Computed properties of Sr2N2Cl (C2/c)

The starting structure is a calculated one from the Alexandria database (agm003404612).

Structure relaxed by r2SCAN in our DFT code. Also run on that structure: the hybrid HSE06 (our DFT code). Relaxed separately: PBEsol (our DFT code).

Computing times, on virtual CPUs of a shared AMD EPYC server
Method | k-points | One run
r2SCAN (our DFT code) | 9×9×5 | 1.9 min on 1 CPU
r2SCAN (VASP) | 9×9×5 | not given
PBEsol (our DFT code) | 9×9×5 | 78 s on 1 CPU
r2SCAN+SOC (our DFT code) | 9×9×5 | 2.1 min on 2 CPUs
HSE06 (our DFT code) | 9×9×5 | 55 s on 8 CPUs
One run is the wall time to compute the 10-atom cell from scratch, at fixed geometry with those k-points, plus any analysis of its bands, orbitals and charges, which differs between methods.

HSE06 tends to make a metal's bands too wide and its moments too large, so a GGA is often nearer to measurement. The density of states is a broadened average over interpolated bands, and can be 20% or more from the value at the Fermi level itself.

The crystal is monoclinic (C2/c). Its primitive cell in JSON:
{"lattice_angstrom": [[7.3261, -2.0524, -0.0027], [7.3261, 2.0524, -0.0027], [-1.4487, 0.0, 6.6252]], "species": ["N", "N", "N", "N", "Cl", "Cl", "Sr", "Sr", "Sr", "Sr"], "fractional": [[0.8606, 0.5853, 0.5263], [0.1394, 0.4147, 0.4737], [0.4147, 0.1394, 0.9737], [0.5853, 0.8606, 0.0263], [0.2667, 0.7333, 0.25], [0.7333, 0.2667, 0.75], [0.9493, 0.3468, 0.1547], [0.0507, 0.6532, 0.8453], [0.6532, 0.0507, 0.3453], [0.3468, 0.9493, 0.6547]]}

Property | Method and value
Formation energy (eV/atom) | r2SCAN gives −1.377, PBEsol gives −1.294
Volume per atom (Å³) | r2SCAN gives 19.92, PBEsol gives 19.24
Bulk modulus (GPa) | PBEsol gives 48
Density of states at E_F (states/eV per atom) | r2SCAN gives 0.40, HSE06 gives 0.15, PBEsol gives 0.42
Shear modulus (GPa) | PBEsol gives 25
Debye temperature from elasticity (K) | PBEsol gives 305

It has no band gap in r2SCAN, and the states at the Fermi level are mainly N p. It has none in HSE06 either.

At 0 K, PBEsol finds no imaginary vibration at the zone centre.